Monoclinic PtSeSO8 from first principles

This crystal was modelled from PtS2O8 (C2/m) by replacing 50% of the S by Se in an ordered pattern.

Structure relaxed by HSE06+D3 in the program VASP. Also run on that structure: G0W0@HSE06 (VASP). Relaxed separately: r2SCAN+D3(BJ) (our DFT code).

Computing times, on virtual CPUs of a shared AMD EPYC server
Method | k-points | One run
HSE06+D3 (VASP) | 2×2×3 | not given
r2SCAN+D3(BJ) (our DFT code) | 5×5×6 | 97 s on 1 CPU
SCAN (GPAW) | 5×5×6 | not given
DD-r2SCANH (VASP) | 3×3×3 | not given
G0W0@HSE06 (VASP) | 2×2×3 | not given
evGW0@r2SCAN (VASP) | 2×2×3 | not given
G0W0+BSE (VASP) | 4×4×5 | not given
One run is the wall time to compute the 11-atom cell from scratch, at fixed geometry with those k-points, plus any analysis of its bands, orbitals and charges, which differs between methods. One run of DD-r2SCANH (VASP) leaves out the run for its permittivity. Semilocal runs correct the energies, forces and stresses of HSE06+D3 (VASP) for a coarse k-mesh, and a single run's time leaves them out. The time of a method with +BSE in its name includes its semilocal bands and screening, but not the run whose gap it borrows.

The G0W0@HSE06 k-mesh misses a band edge, which was reached by a step of 0.12 eV along the r2SCAN+D3(BJ) bands. Spin-orbit coupling is left out of the properties listed below, though the crystal holds Pt. The formation energy's elemental references include the S8 molecule. HSE06+D3 (VASP): In tests on layered crystals, this functional mostly had a layer's own lattice within 1%, but put the layers 2 to 3% too far apart. The HSE06+D3 k-mesh is coarse, which can put its gap about 0.1 eV off.

data_PtSeSO8
_symmetry_space_group_name_H-M 'Cm'
_symmetry_Int_Tables_number 8
_cell_length_a 9.601
_cell_length_b 7.163
_cell_length_c 4.627
_cell_angle_alpha 90
_cell_angle_beta 100.5
_cell_angle_gamma 90
loop_
_atom_site_label
_atom_site_fract_x
_atom_site_fract_y
_atom_site_fract_z
O1 0.1728 0 0.2923
O2 0.8261 0 0.6721
O3 0.3701 0 0.7643
O4 0.6547 0 0.244
O5 0.1063 0.1716 0.7814
O6 0.3812 0.3402 0.2326
Se1 0.2043 0 0.6589
S1 0.8014 0 0.3438
Pt1 0.9956 0 0.9968

Property | HSE06+D3 | G0W0@HSE06 | r2SCAN+D3(BJ)
Band gap (eV) | 3.65 | 5.13 | 2.27
Formation energy (eV/atom) | n/a | n/a | −0.766
Volume per atom (Å³) | 14.22 | n/a | 13.61
Harmonic-mean electron mass (m_e) | n/a | n/a | 2.106

In HSE06+D3 the gap is indirect; the valence edge is mainly O p and Pt d. The self-consistent evGW0@r2SCAN in the program VASP gives a band gap of 5.04 eV. SCAN+rVV10 in the program VASP has no result, as its relaxation didn't settle in 14 steps. Excitons were added by the Bethe-Salpeter equation (G0W0+BSE, in VASP), on r2SCAN bands moved rigidly to the gap of G0W0@HSE06. In tests, such excitons' binding energies lay 10 to 90% above those of published calculations. The ions are held still. In a polar crystal their screening weakens the real binding, at times severalfold if it is well under 1 eV. The equation's k-mesh and limited bands can put its refractive index 5% off, or 10% near the absorption edge. Too narrow a borrowed gap puts the excitons too low by as much, and an index too high. In G0W0+BSE, the lowest direct exciton's binding energy is 2.31 eV, the lowest bright exciton's energy is 4.31 eV and the mean refractive index at 589 nm is 1.88. The binding energy counts from the smallest direct gap, and that exciton is dark or weak.

At 0 K, HSE06+D3 finds no imaginary vibration at the zone centre.